Relaxed structures: Ga2BAs3

Biaxial strain was applied to Ga2BAs3 in the (010) plane. Positive strain is tensile. Indices refer to the conventional cell of the ordered crystal (Imm2). The atoms and the rest of the lattice relaxed, so that the only stress is the imposed one.

Ga2BAs3 (Imm2), relaxed in PBE (GPAW):
{"group": "Imm2", "cell": {"a": 3.821, "b": 11.52, "c": 5.513}, "sites": [["As", "2a", 0, 0, 0.2989], ["As", "4d", 0, 0.3503, 0.2221], ["B", "2b", 0, 0.5, 0.0069], ["Ga", "4d", 0, 0.1622, 0]]}

Ga2BAs3 (Imm2), -1% biaxial strain in the (010) plane, relaxed in PBE (GPAW):
{"group": "Imm2", "cell": {"a": 3.782, "b": 11.576, "c": 5.458}, "sites": [["As", "2a", 0, 0, 0.2979], ["As", "4d", 0, 0.3505, 0.2213], ["B", "2b", 0, 0.5, 0.0064], ["Ga", "4d", 0, 0.1627, 0.0016]]}

Ga2BAs3 (Imm2), -2% biaxial strain in the (010) plane, relaxed in PBE (GPAW):
{"group": "Imm2", "cell": {"a": 3.744, "b": 11.638, "c": 5.402}, "sites": [["As", "2a", 0, 0, 0.7032], ["As", "4d", 0, 0.3507, 0.7797], ["B", "2b", 0, 0.5, 0.9939], ["Ga", "4d", 0, 0.1632, 0.9967]]}

Ga2BAs3 (Imm2), -3% biaxial strain in the (010) plane, relaxed in PBE (GPAW):
{"group": "Imm2", "cell": {"a": 3.706, "b": 11.705, "c": 5.347}, "sites": [["As", "2a", 0, 0, 0.7044], ["As", "4d", 0, 0.3509, 0.7808], ["B", "2b", 0, 0.5, 0.9941], ["Ga", "4d", 0, 0.1637, 0.9949]]}

Ga2BAs3 (Imm2), -3% biaxial strain in the (010) plane, other dimensions held, relaxed in PBE (GPAW):
{"group": "Imm2", "cell": {"a": 3.706, "b": 11.52, "c": 5.347}, "sites": [["As", "2a", 0, 0, 0.7033], ["As", "4d", 0, 0.3507, 0.7799], ["B", "2b", 0, 0.5, 0.9951], ["Ga", "4d", 0, 0.1634, 0.9959]]}
